Relaxed structures: ScTaO4

In ScTaO4, a fraction x of the Ta atoms was replaced by Nb. Every composition used one cell of 12 atoms with 2 of these sites, and the atoms and the lattice relaxed.

ScTaO4 (Cmmm), relaxed in MS-PBEl (VASP):
{"group": "Cmmm", "cell": {"a": 6.715, "b": 6.933, "c": 3.135}, "sites": [["O", "4h", 0.2076, 0.5, 0.5], ["O", "4i", 0, 0.1855, 0], ["Sc", "2b", 0, 0.5, 0], ["Ta", "2d", 0, 0, 0.5]]}

Sc2TaNbO8 (Immm), relaxed in MS-PBEl (VASP):
{"group": "Immm", "cell": {"a": 6.276, "b": 6.711, "c": 6.925}, "sites": [["Nb", "2a", 0, 0, 0], ["O", "4g", 0, 0.2914, 0], ["O", "4h", 0, 0.2071, 0.5], ["O", "8m", 0.249, 0.5, 0.3144], ["Sc", "4f", 0.2495, 0, 0.5], ["Ta", "2b", 0, 0.5, 0.5]]}

ScNbO4 (Cmmm), relaxed in MS-PBEl (VASP):
{"group": "Cmmm", "cell": {"a": 6.707, "b": 6.918, "c": 3.139}, "sites": [["Nb", "2d", 0, 0, 0.5], ["O", "4h", 0.2081, 0.5, 0.5], ["O", "4i", 0, 0.1857, 0], ["Sc", "2b", 0, 0.5, 0]]}
